Crystal record: CaPdCuGe2 (I-4m2)

The starting structure is a calculated one from the Alexandria database (agm005016230).

Our DFT code relaxed the cell in r2SCAN, with our DFT code's soft PAW datasets, plane waves to 500 eV, Gaussian smearing of 0.1 eV. A copy was also relaxed with PBEsol (our DFT code).

Computing times, on virtual CPUs of a shared AMD EPYC server
Method | k-points | One run
r2SCAN (our DFT code) | 9×9×9 | 70 s on 1 CPU
PBEsol (our DFT code) | 9×9×9 | 30 s on 1 CPU
MS-PBEl (VASP) | 9×9×9 | not given
LAK (VASP) | 9×9×9 | not given
HSE06 (our DFT code) | 7×7×7 | 64 s on 4 CPUs
One run is the wall time to compute the 5-atom cell from scratch, at fixed geometry with those k-points, plus any analysis of its bands, orbitals and charges, which differs between methods.

The plasma energy is the unscreened one, from the bands' slopes on the Fermi surface, which was sampled on a fine grid of its own, and not on the k-mesh. It is not the plasmon's energy, which is shifted by transitions between bands. Among metals that have been measured, Drude fits to optical data mostly come within 10% of such values for simple and noble metals. They are up to about 40% lower for transition metals and their compounds, and lower still for strongly correlated ones. The mean over directions is a root mean square. The resistivity is only the part that phonons cause in a perfect, ordered crystal, by the Boltzmann equation with harmonic phonons and no thermal expansion. In tests, half of 74 compounds measured 1.1 to 2 times r2SCAN's value, or 1.2 to 2.1 times PBEsol's, in part from their defects. A quarter measured more, carbides often several times as much, and a few about a third less than was computed. The mean over directions is the inverse of the mean conductivity, and is near a polycrystal's value.

{"space_group": "I-4m2 (No. 119)", "abc_angstrom": [4.222, 4.222, 10.142], "angles": [90, 90, 90], "sites": [["Ca", "2a", 0, 0, 0], ["Cu", "2d", 0.5, 0, 0.25], ["Ge", "4e", 0, 0, 0.3772], ["Pd", "2c", 0, 0.5, 0.25]]}

Method | Formation energy (eV/atom) | Volume per atom (Å³) | Resistivity from phonons at 300 K (mean over directions), in μΩ cm | Drude plasma energy (mean over directions), in eV
r2SCAN | −0.558 | 18.08 | 19.3 | 5.71
PBEsol | −0.566 | 17.75 | 19.8 | 5.68

It has no band gap in r2SCAN. It has none in HSE06 either.

At 0 K, r2SCAN finds no imaginary vibration in a supercell of 135 atoms, though the machine-learned potential SevenNet-0 finds a vibration that is very soft or unstable.